Relaxed structures: As14BeTe20

A second Be atom was put on Te sites at different distances from the first, in Be-doped As2Te3. All runs used one cell of 35 atoms, in which the atoms and the lattice relaxed.

As14BeTe20 (R-3), relaxed in r2SCAN+D3(BJ):
{"group": "R-3", "cell": {"a": 10.485, "c": 29.988}, "sites": [["As", "6c", 0, 0, 0.4125], ["As", "18f", 0.0349, 0.2059, 0.0474], ["As", "18f", 0.0504, 0.2465, 0.2673], ["Be", "3a", 0, 0, 0], ["Te", "6c", 0, 0, 0.2157], ["Te", "18f", 0.0465, 0.2282, 0.8884], ["Te", "18f", 0.0479, 0.2355, 0.6659], ["Te", "18f", 0.0535, 0.2458, 0.4551]]}

As14BeTe20 (R-3), relaxed in rVV10:
{"group": "R-3", "cell": {"a": 10.847, "c": 29.631}, "sites": [["As", "6c", 0, 0, 0.412], ["As", "18f", 0.0436, 0.2059, 0.0482], ["As", "18f", 0.0489, 0.2477, 0.2635], ["Be", "3a", 0, 0, 0], ["Te", "6c", 0, 0, 0.2115], ["Te", "18f", 0.0456, 0.2284, 0.8844], ["Te", "18f", 0.0481, 0.2384, 0.6647], ["Te", "18f", 0.0507, 0.2435, 0.4585]]}

As14Be2Te19 (P1), close pair, relaxed in r2SCAN+D3(BJ):
35
Lattice="-1.8559 -11.5728 0.1529 8.1338 -7.8513 0.1701 4.0038 4.9446 8.9854" pbc="T T T"
Te 6.109 -11.79 0.227
Te 0.293 -8.056 0.225
Te 2.214 -11.927 0.367
Te 4.287 -15.479 0.492
As 6.305 -7.748 0.581
As 2.544 -8.579 1.5
As 0.017 -4.84 1.603
As 1.63 -1.054 1.589
As 4.074 -5.084 1.9
As 3.893 -13.04 2.22
As 6.414 -16.998 2.331
Te 6.067 -6.793 3.05
Te 2.221 -6.728 3.306
Te 1.985 0.923 3.325
Te 8.189 -10.62 3.367
Te 3.992 -3.008 3.571
Te 4.148 -10.741 3.652
Te 6.237 -14.809 3.857
Te 5.95 -11.772 5.579
Te 6.346 -4.199 5.692
Te 3.995 -0.351 5.739
Te 8.196 -8.176 5.851
Te 4.242 -8.06 5.923
Te 8.461 -15.847 6.094
Te 1.946 -4.397 6.24
As 6.002 -1.216 7.231
As 6.201 -8.984 7.546
As 10.085 -8.94 7.542
As 8.253 -4.944 7.46
As 4.132 2.923 7.472
As 3.794 -5.378 7.785
As 7.93 -12.624 7.954
Be 2.499 -6.875 9.047
Te 6.04 0.906 9.023
Be 8.244 -3.419 9.056

As14Be2Te19 (P1), close pair, relaxed in rVV10:
35
Lattice="-1.9474 -11.7229 0.0682 8.3196 -7.9178 0.135 4.1489 5.084 9.0696" pbc="T T T"
Te 2.08 -4.125 0.049
Be 4.326 -8.534 0.126
Te 0.237 -8.141 0.129
Te 2.219 -12.016 0.2
Te 6.257 -12.022 0.209
Te 4.286 -15.714 0.331
As 6.434 -7.885 0.592
As 2.543 -8.725 1.517
As 1.711 -1 1.594
As 0.11 -5.01 1.74
As 4.163 -5.125 1.946
As 4.107 -13.019 2.022
As 6.474 -17.089 2.211
Te 6.224 -6.854 3.12
Te 2.215 -6.772 3.347
Te 8.439 -10.715 3.424
Te 2.051 1.048 3.363
Te 4.263 -10.729 3.545
Te 4.106 -3.005 3.648
Te 6.32 -14.84 3.774
Te 6.131 -11.836 5.59
Te 6.413 -4.152 5.73
Te 8.412 -8.163 5.754
Te 4.138 -0.276 5.754
Te 4.28 -8.071 5.865
Te 2.039 -4.313 6.045
Te 10.517 -4.215 5.988
As 6.177 -1.224 7.278
As 10.359 -9.051 7.487
As 6.341 -9.041 7.453
As 8.405 -4.969 7.55
As 4.228 3.019 7.554
As 3.874 -5.399 7.7
As 8.153 -12.768 7.812
Be 2.53 -6.901 9.049

As14Be2Te19 (P1), far pair, relaxed in r2SCAN+D3(BJ):
35
Lattice="-2.3919 -10.4384 -0.1927 8.0795 -6.6748 -0.2534 4.1698 4.9219 9.8159" pbc="T T T"
Be 7.762 -6.679 -0.24
Te 1.882 -3.416 -0.061
Te 4.043 -13.939 -0.003
Te 1.997 -10.501 0.012
As 6.256 -15.276 0.584
As 6.292 -7.542 1.336
As 1.917 -7.966 1.373
As 4.024 -11.104 1.595
As 0.089 -4.308 1.719
As 2.128 -1.008 1.96
As 4.032 -4.422 2.106
Te 8.023 -8.798 3.009
Te -0.536 -9.094 3.141
Te 1.88 -5.676 3.21
Te 3.901 -9.14 3.34
Te 5.97 -5.683 3.337
Te 3.928 -2.169 3.589
Te 6.136 -11.901 4.292
Be 4.944 -10.137 5.453
Te 5.924 -3.189 6
Te 3.579 0.261 6.039
Te 7.665 -6.881 6.076
Te 3.751 -6.865 6.304
Te 10.055 -2.995 6.272
Te 1.844 -3.455 6.438
As 5.723 -8.528 6.933
As 5.774 -0.747 7.097
As 9.876 -7.589 7.481
As 4.101 -4.283 7.648
As 8.154 -11.02 7.991
As 8.141 -3.941 7.961
As 4.379 3.136 8.554
Te 10.003 -5.247 9.504
Te 4.111 -2.053 9.467
Te 7.907 -1.77 9.515

As14Be2Te19 (P1), far pair, relaxed in rVV10:
35
Lattice="-2.3994 -10.7901 -0.1096 8.2693 -6.9368 -0.1696 4.264 4.9943 9.6352" pbc="T T T"
Te 5.996 -10.629 -0.193
Te -0.229 -7.31 -0.077
Be 8.001 -6.897 -0.086
Te 2.029 -10.832 0.038
As 6.058 -15.739 1.042
As 6.459 -7.911 1.393
As 1.901 -8.26 1.514
As 4.078 -11.588 1.676
As 0.095 -4.56 1.78
As 4.138 -4.6 1.968
As 2.161 -1.021 1.962
Te 8.25 -9.205 3.137
Te 1.97 -5.944 3.328
Te 6.153 -5.867 3.298
Te 1.952 1.293 3.398
Te 4.101 -9.564 3.501
Te 4.061 -2.29 3.532
Te 6.325 -12.29 4.272
Be 5.182 -10.591 5.607
Te 7.997 -7.068 5.92
Te 6.128 -3.351 5.977
Te 3.87 0.188 5.97
Te 10.303 -3.247 6.056
Te 3.96 -7.111 6.201
Te 1.962 -3.628 6.226
As 6.055 -8.77 6.949
As 6.074 -0.799 7.27
As 10.195 -7.909 7.4
As 4.218 -4.469 7.59
As 8.284 -4.284 7.757
As 8.49 -11.623 7.908
As 4.478 3.236 8.368
Te 7.969 -9.326 9.368
Te 8.122 -2.056 9.415
Te 6.159 1.423 9.531
